Relaxed structures: Ca2PtAl3

The amount of Mg in Ca2PtAl3 was varied, by putting it in place of one Ca atom in cells of 48, 24 and 12 atoms. In each cell the atoms and the lattice relaxed.

Ca2PtAl3 (R-3m), relaxed in LAK (VASP):
{"group": "R-3m", "cell": {"a": 5.523, "c": 13.571}, "sites": [["Al", "9d", 0, 0.5, 0.5], ["Ca", "6c", 0, 0, 0.3739], ["Pt", "3a", 0, 0, 0]]}

Ca2PtAl3 (R-3m), relaxed in HSE06 (our DFT code):
{"group": "R-3m", "cell": {"a": 5.535, "c": 13.463}, "sites": [["Al", "9d", 0, 0.5, 0.5], ["Ca", "6c", 0, 0, 0.3732], ["Pt", "3a", 0, 0, 0]]}

Ca2PtAl3 (R-3m), relaxed in HSE12s (our DFT code):
{"group": "R-3m", "cell": {"a": 5.537, "c": 13.468}, "sites": [["Al", "9d", 0, 0.5, 0.5], ["Ca", "6c", 0, 0, 0.3733], ["Pt", "3a", 0, 0, 0]]}

Mg substituting for Ca in Ca2PtAl3 (R-3m), 6.25% Mg, relaxed in r2SCAN (our DFT code):
{"group": "R3m", "cell": {"a": 11.013, "c": 26.765}, "sites": [["Al", "9b", 0.0831, 0.1662, 0.9172], ["Al", "9b", 0.0834, 0.1668, 0.4164], ["Al", "9b", 0.1669, 0.0835, 0.0849], ["Al", "9b", 0.1674, 0.0837, 0.5828], ["Al", "18c", 0.0001, 0.2494, 0.2494], ["Al", "18c", 0.0843, 0.4174, 0.4167], ["Ca", "3a", 0, 0, 0.3121], ["Ca", "3a", 0, 0, 0.6865], ["Ca", "3a", 0, 0, 0.8137], ["Ca", "9b", 0.0005, 0.5003, 0.1865], ["Ca", "9b", 0.002, 0.501, 0.8135], ["Ca", "9b", 0.1668, 0.3336, 0.6469], ["Ca", "9b", 0.167, 0.334, 0.0201], ["Mg", "3a", 0, 0, 0.1853], ["Pt", "3a", 0, 0, 0.0022], ["Pt", "3a", 0, 0, 0.4996], ["Pt", "9b", 0.0032, 0.5016, 0.9991], ["Pt", "9b", 0.1708, 0.3415, 0.8341]]}

Mg substituting for Ca in Ca2PtAl3 (R-3m), 6.25% Mg, relaxed in PBEsol (our DFT code):
{"group": "R3m", "cell": {"a": 10.975, "c": 26.543}, "sites": [["Al", "9b", 0.0831, 0.1661, 0.9172], ["Al", "9b", 0.0834, 0.1668, 0.4164], ["Al", "9b", 0.1669, 0.0835, 0.0846], ["Al", "9b", 0.1673, 0.0836, 0.5828], ["Al", "18c", 0.0002, 0.2497, 0.2495], ["Al", "18c", 0.0842, 0.4174, 0.4167], ["Ca", "3a", 0, 0, 0.3122], ["Ca", "3a", 0, 0, 0.6865], ["Ca", "3a", 0, 0, 0.8137], ["Ca", "9b", 0.0004, 0.5002, 0.1865], ["Ca", "9b", 0.0021, 0.501, 0.8135], ["Ca", "9b", 0.1668, 0.3335, 0.6469], ["Ca", "9b", 0.167, 0.3339, 0.0201], ["Mg", "3a", 0, 0, 0.1851], ["Pt", "3a", 0, 0, 0.0019], ["Pt", "3a", 0, 0, 0.4998], ["Pt", "9b", 0.0032, 0.5016, 0.9992], ["Pt", "9b", 0.1706, 0.3411, 0.8341]]}

Mg substituting for Ca in Ca2PtAl3 (R-3m), 6.25% Mg, relaxed in HSE06 (our DFT code):
{"group": "R3m", "cell": {"a": 11.056, "c": 26.756}, "sites": [["Al", "9b", 0.0829, 0.1658, 0.9174], ["Al", "9b", 0.0835, 0.1669, 0.4163], ["Al", "9b", 0.167, 0.0835, 0.0849], ["Al", "9b", 0.1673, 0.0837, 0.5827], ["Al", "18c", 0.0001, 0.2498, 0.2494], ["Al", "18c", 0.0845, 0.4177, 0.4167], ["Ca", "3a", 0, 0, 0.312], ["Ca", "3a", 0, 0, 0.6864], ["Ca", "3a", 0, 0, 0.8137], ["Ca", "9b", 0.0008, 0.5004, 0.1865], ["Ca", "9b", 0.0021, 0.501, 0.8135], ["Ca", "9b", 0.1669, 0.3337, 0.647], ["Ca", "9b", 0.1671, 0.3342, 0.0201], ["Mg", "3a", 0, 0, 0.1846], ["Pt", "3a", 0, 0, 0.0025], ["Pt", "3a", 0, 0, 0.4995], ["Pt", "9b", 0.0041, 0.5021, 0.9989], ["Pt", "9b", 0.1716, 0.3431, 0.8344]]}

Mg substituting for Ca in Ca2PtAl3 (R-3m), 6.25% Mg, relaxed in HSE12s (our DFT code):
{"group": "R3m", "cell": {"a": 11.058, "c": 26.767}, "sites": [["Al", "9b", 0.0829, 0.1658, 0.9174], ["Al", "9b", 0.0834, 0.1669, 0.4163], ["Al", "9b", 0.167, 0.0835, 0.0849], ["Al", "9b", 0.1674, 0.0837, 0.5827], ["Al", "18c", 0.0001, 0.2496, 0.2494], ["Al", "18c", 0.0844, 0.4176, 0.4167], ["Ca", "3a", 0, 0, 0.3119], ["Ca", "3a", 0, 0, 0.6865], ["Ca", "3a", 0, 0, 0.8137], ["Ca", "9b", 0.0007, 0.5003, 0.1865], ["Ca", "9b", 0.0022, 0.5011, 0.8135], ["Ca", "9b", 0.1669, 0.3337, 0.6469], ["Ca", "9b", 0.1671, 0.3342, 0.0202], ["Mg", "3a", 0, 0, 0.1847], ["Pt", "3a", 0, 0, 0.0026], ["Pt", "3a", 0, 0, 0.4996], ["Pt", "9b", 0.0041, 0.502, 0.9989], ["Pt", "9b", 0.1715, 0.3431, 0.8344]]}

Mg substituting for Ca in Ca2PtAl3 (R-3m), 12.5% Mg, relaxed in r2SCAN (our DFT code):
{"group": "R3m", "cell": {"a": 10.991, "c": 13.322}, "sites": [["Al", "9b", 0.0832, 0.1664, 0.1663], ["Al", "9b", 0.1675, 0.0837, 0.8312], ["Al", "18c", 0.0001, 0.2485, 0.5014], ["Ca", "3a", 0, 0, 0.3749], ["Ca", "9b", 0.0018, 0.5009, 0.3728], ["Ca", "9b", 0.1668, 0.3335, 0.96], ["Mg", "3a", 0, 0, 0.6284], ["Pt", "3a", 0, 0, 0.9967], ["Pt", "9b", 0.1685, 0.3369, 0.3336]]}

Mg substituting for Ca in Ca2PtAl3 (R-3m), 12.5% Mg, relaxed in PBEsol (our DFT code):
{"group": "R3m", "cell": {"a": 10.955, "c": 13.219}, "sites": [["Al", "9b", 0.0832, 0.1664, 0.1663], ["Al", "9b", 0.1674, 0.0837, 0.8318], ["Al", "18c", 0, 0.2488, 0.501], ["Ca", "3a", 0, 0, 0.3749], ["Ca", "9b", 0.002, 0.501, 0.3728], ["Ca", "9b", 0.1667, 0.3335, 0.96], ["Mg", "3a", 0, 0, 0.6287], ["Pt", "3a", 0, 0, 0.997], ["Pt", "9b", 0.1683, 0.3367, 0.3335]]}

Mg substituting for Ca in Ca2PtAl3 (R-3m), 12.5% Mg, relaxed in HSE06 (our DFT code):
{"group": "R3m", "cell": {"a": 11.031, "c": 13.316}, "sites": [["Al", "9b", 0.0831, 0.1662, 0.1664], ["Al", "9b", 0.1675, 0.0838, 0.8313], ["Al", "18c", 0.0001, 0.2486, 0.5013], ["Ca", "3a", 0, 0, 0.3752], ["Ca", "9b", 0.0019, 0.501, 0.3727], ["Ca", "9b", 0.1668, 0.3335, 0.9601], ["Mg", "3a", 0, 0, 0.6294], ["Pt", "3a", 0, 0, 0.9963], ["Pt", "9b", 0.1685, 0.3369, 0.3334]]}

Mg substituting for Ca in Ca2PtAl3 (R-3m), 12.5% Mg, relaxed in HSE12s (our DFT code):
{"group": "R3m", "cell": {"a": 11.033, "c": 13.321}, "sites": [["Al", "9b", 0.0831, 0.1661, 0.1664], ["Al", "9b", 0.1675, 0.0838, 0.8312], ["Al", "18c", 0.0849, 0.4182, 0.168], ["Ca", "3a", 0, 0, 0.3753], ["Ca", "9b", 0.002, 0.501, 0.3727], ["Ca", "9b", 0.1668, 0.3336, 0.96], ["Mg", "3a", 0, 0, 0.6293], ["Pt", "3a", 0, 0, 0.9961], ["Pt", "9b", 0.1685, 0.337, 0.3334]]}

Mg substituting for Ca in Ca2PtAl3 (R-3m), 25% Mg, relaxed in r2SCAN (our DFT code):
12
Lattice="-5.4629 0 0 2.7315 4.731 0 2.7315 1.577 -8.8344" pbc="T T T"
Ca 2.731 4.731 -8.291
Al -1.365 2.366 -6.597
Al 1.365 2.366 -6.597
Al 0 4.731 -6.597
Ca 2.731 4.731 -4.938
Pt 0 3.154 -4.361
Mg -2.731 1.577 -3.93
Al 0 1.565 -2.239
Al -1.377 3.949 -2.239
Al 1.376 3.949 -2.239
Ca -2.731 1.577 -0.543
Pt 2.731 4.731 -0.021

Mg substituting for Ca in Ca2PtAl3 (R-3m), 25% Mg, relaxed in PBEsol (our DFT code):
12
Lattice="-5.4471 0 0 2.7235 4.7173 0 2.7235 1.5724 -8.7723" pbc="T T T"
Ca 2.724 4.717 -8.233
Al -1.362 2.359 -6.554
Al 1.362 2.359 -6.554
Al 0 4.717 -6.554
Ca 2.724 4.717 -4.904
Pt 0 3.145 -4.332
Mg -2.724 1.572 -3.904
Al 0 1.56 -2.219
Al -1.372 3.937 -2.219
Al 1.372 3.937 -2.219
Ca -2.724 1.572 -0.537
Pt 2.724 4.717 -0.02

Mg substituting for Ca in Ca2PtAl3 (R-3m), 25% Mg, relaxed in LAK (VASP):
12
Lattice="-5.4708 0 0 2.7354 4.7378 0 2.7354 1.5793 -8.8985" pbc="T T T"
Ca 2.735 4.738 -8.35
Al -1.367 2.369 -6.641
Al 1.367 2.369 -6.641
Al 0 4.737 -6.641
Ca 2.735 4.738 -4.976
Pt 0 3.159 -4.387
Mg -2.735 1.579 -3.953
Al 0 1.567 -2.26
Al -1.379 3.954 -2.26
Al 1.379 3.954 -2.26
Ca -2.735 1.579 -0.548
Pt 2.735 4.738 -0.023

Mg substituting for Ca in Ca2PtAl3 (R-3m), 25% Mg, relaxed in HSE06 (our DFT code):
12
Lattice="-5.4802 0 0 2.7401 4.746 0 2.7401 1.582 -8.8369" pbc="T T T"
Ca 2.74 4.746 -8.293
Al -1.368 2.374 -6.601
Al 1.368 2.374 -6.601
Al 0 4.744 -6.601
Ca 2.74 4.746 -4.938
Pt 0 3.164 -4.347
Mg -2.74 1.582 -3.944
Al 0 1.567 -2.238
Al -1.383 3.962 -2.238
Al 1.383 3.962 -2.238
Ca -2.74 1.582 -0.542
Pt 2.74 4.746 -0.022

Mg substituting for Ca in Ca2PtAl3 (R-3m), 25% Mg, relaxed in HSE12s (our DFT code):
12
Lattice="-5.4807 0 0 2.7403 4.7464 0 2.7403 1.5821 -8.8368" pbc="T T T"
Ca 2.74 4.746 -8.293
Al -1.369 2.374 -6.6
Al 1.369 2.374 -6.6
Al 0 4.745 -6.6
Ca 2.74 4.746 -4.938
Pt 0 3.164 -4.347
Mg -2.74 1.582 -3.942
Al 0 1.568 -2.239
Al -1.383 3.962 -2.239
Al 1.383 3.962 -2.239
Ca -2.74 1.582 -0.544
Pt 2.74 4.746 -0.022
